Relaxed structures: KScTi2O6

In KScTi2O6, every Ti atom was replaced by Zr, Sn or Hf. Each began in the structure of KScTi2O6, and the atoms and the lattice relaxed within its symmetry.

KScZr2O6 (P4/mmm), unstable to distortion according to a learned potential, relaxed in PBE (GPAW):
{"group": "P4/mmm", "cell": {"a": 4.073, "c": 8.239}, "sites": [["K", "1c", 0.5, 0.5, 0], ["O", "1a", 0, 0, 0], ["O", "1b", 0, 0, 0.5], ["O", "4i", 0, 0.5, 0.299], ["Sc", "1d", 0.5, 0.5, 0.5], ["Zr", "2g", 0, 0, 0.2552]]}

KScSn2O6 (P4/mmm), unstable to distortion according to a learned potential, relaxed in PBE (GPAW):
{"group": "P4/mmm", "cell": {"a": 4.022, "c": 8.107}, "sites": [["K", "1c", 0.5, 0.5, 0], ["O", "1a", 0, 0, 0], ["O", "1b", 0, 0, 0.5], ["O", "4i", 0, 0.5, 0.2978], ["Sc", "1d", 0.5, 0.5, 0.5], ["Sn", "2g", 0, 0, 0.2519]]}

KScHf2O6 (P4/mmm), held on the lattice of KScTi2O6, relaxed in PBE (GPAW):
{"group": "P4/mmm", "cell": {"a": 3.879, "c": 7.685}, "sites": [["Hf", "2g", 0, 0, 0.2509], ["K", "1c", 0.5, 0.5, 0], ["O", "1a", 0, 0, 0], ["O", "1b", 0, 0, 0.5], ["O", "4i", 0, 0.5, 0.3005], ["Sc", "1d", 0.5, 0.5, 0.5]]}
